Na2SnH5F (I4mm)

Na2SnH5F was derived from Rb2SiH5F (I4mm) by replacing Si by Sn, then replacing Rb by Na.

How was it computed?
Structure relaxed by r2SCAN in the program VASP. Also run on that structure: the hybrid HSE06 (VASP). Relaxed separately: PBEsol (VASP) and the machine-learned potential SevenNet-0.

Computing times, on virtual CPUs of a shared Intel Xeon server
Method | k-points | One run
r2SCAN (VASP) | 7×7×7 | not given
PBEsol (VASP) | 7×7×7 | not given
SCAN (GPAW) | 7×7×7 | 6.2 min on 2 CPUs
HSE06 (VASP) | 4×4×4 | not given
SevenNet-0 | n/a | under 1 s on 1 CPU
One run is the wall time to compute the 9-atom cell from scratch, at fixed geometry with those k-points, plus any analysis of its bands, orbitals and charges, which differs between methods.

A machine-learned potential finds that this structure, once disturbed, distorts and gains at least 39 meV per atom. Optical values are for the mean permittivity over polarisations, from direct transitions, broadened by 0.1 eV or more, and lack excitons, local fields and phonons. They have a k-mesh of their own (12×12×12), which can leave them a few per cent off. The onset of absorption is not the band gap. In tests on known crystals, it was typically 23% too low in PBEsol and 8% too low in r2SCAN. In tests on transparent crystals, the index at 589 nm was typically 11% too high in PBEsol and 6% too high in r2SCAN.

What does the calculation predict?
Property | r2SCAN | HSE06 | PBEsol | SevenNet-0
Band gap (eV) | 0.79 | 1.29 | 0.00 | n/a
Formation energy (eV/atom) | −0.430 | n/a | −0.373 | −0.412
Volume per atom (Å³) | 12.46 | n/a | 12.27 | 13.61
Onset of strong absorption (10 per μm), in eV | 4.44 | n/a | n/a | n/a
Reflectance at 589 nm (%) | 9.0 | n/a | 12.0 | n/a
Refractive index at 589 nm | 1.86 | n/a | 2.06 | n/a

In r2SCAN the gap is indirect; the valence edge is mainly H s and Sn d; the conduction edge is mainly Sn s. LDA in the program GPAW disagrees on the volume per atom, giving 11.27 Å³.

What is known of its stability?
At 0 K, SevenNet-0 finds no imaginary vibration in a supercell of 72 atoms.

Where are the atoms?
The crystal is tetragonal (I4mm). Its primitive cell in extended XYZ format, in Å:
9
Lattice="-2.5108 4.4465 -2.5108 2.5108 4.4465 2.5108 2.5108 -4.4465 -2.5108" pbc="T T T"
H 0 0.244 0
H 1.276 2.304 -1.276
H -1.276 2.304 -1.276
H 1.235 -2.142 -1.235
H 1.276 2.304 1.276
F 0 4.328 0
Sn 0 2.079 0
Na 2.511 4.118 0
Na 0 4.118 -2.511